Relaxed structures: VWCN

Films of VWCN with (11-20) faces were cut to different thicknesses. Each has the bulk's composition, and bare surfaces. The in-plane lattice was held at the bulk's, and all atoms relaxed.

VWCN (R3m), relaxed in PBEsol (VASP):
{"group": "R3m", "cell": {"a": 3.011, "c": 14.713}, "sites": [["C", "3a", 0, 0, 0.9937], ["N", "3a", 0, 0, 0.498], ["V", "3a", 0, 0, 0.2643], ["W", "3a", 0, 0, 0.744]]}

The (11-20) surface of VWCN (R3m), 4.5 Å film, relaxed in PBEsol (VASP):
12
Lattice="5.2033 0 0 -1.7421 4.9152 0 0 0 16.0107" pbc="T T F"
C -0.86 2.469 6.402
N 2.621 0.058 6.572
W 0.823 1.27 6.71
V 2.644 3.645 6.696
V 3.405 1.126 8.005
N 1.829 2.524 8.005
W -0.056 3.628 8.005
C 3.402 4.874 8.005
W 0.823 1.27 9.3
V 2.644 3.645 9.315
N 2.621 0.058 9.439
C -0.86 2.469 9.609

The (11-20) surface of VWCN (R3m), 6.0 Å film, relaxed in PBEsol (VASP):
16
Lattice="5.2033 0 0 -1.7421 4.9152 0 0 0 17.5161" pbc="T T F"
N 2.645 0 6.446
C -0.826 2.38 6.508
W 1.003 1.162 6.794
V 2.43 3.787 6.771
W -0.07 3.645 7.849
V 3.511 1.262 7.853
N 1.77 2.528 8.015
C 3.382 4.897 8.055
N 2.641 0.071 9.501
C 4.253 2.439 9.461
W 0.801 1.187 9.668
V 2.64 3.72 9.663
V 3.301 1.33 10.745
W 0.132 3.62 10.723
C -1.697 4.837 11.008
N 1.774 2.458 11.071

The (11-20) surface of VWCN (R3m), 7.5 Å film, relaxed in PBEsol (VASP):
20
Lattice="5.2033 0 0 -1.7421 4.9152 0 0 0 19.0215" pbc="T T F"
C 4.261 2.404 6.373
N 2.622 0.02 6.589
W 0.772 1.295 6.71
V 2.646 3.555 6.751
W -0.068 3.609 7.824
V 3.435 1.097 7.874
C 5.196 0.004 7.986
N 1.806 2.49 8.034
N 2.684 0.05 9.511
W 0.813 1.451 9.511
C 4.301 2.542 9.511
V 2.834 3.875 9.511
C 5.196 0.004 11.036
N 1.806 2.49 10.988
V 3.435 1.097 11.147
W -0.068 3.609 11.198
W 0.772 1.295 12.311
V 2.646 3.555 12.27
N 2.622 0.02 12.432
C 4.261 2.404 12.649

The (11-20) surface of VWCN (R3m), 9.0 Å film, relaxed in PBEsol (VASP):
24
Lattice="5.2033 0 0 -1.7421 4.9152 0 0 0 20.5269" pbc="T T F"
C 4.269 2.412 6.374
N 2.598 0.057 6.623
W 0.784 1.312 6.771
V 2.672 3.555 6.761
W -0.041 3.654 7.822
V 3.523 1.195 7.925
C 3.418 4.869 8.015
N 1.797 2.507 8.07
N 2.599 0.021 9.519
C 4.281 2.471 9.465
W 0.777 1.266 9.561
V 2.768 3.713 9.559
V 3.639 1.255 10.968
N 1.728 2.479 11.008
W -0.094 3.724 10.966
C 5.152 0.014 11.062
N 2.668 0.05 12.457
C 4.289 2.412 12.512
V 2.651 3.653 12.602
W 0.83 1.197 12.705
V 3.543 1.097 13.766
W -0.087 3.77 13.756
N 1.726 2.514 13.904
C 3.398 4.869 14.153
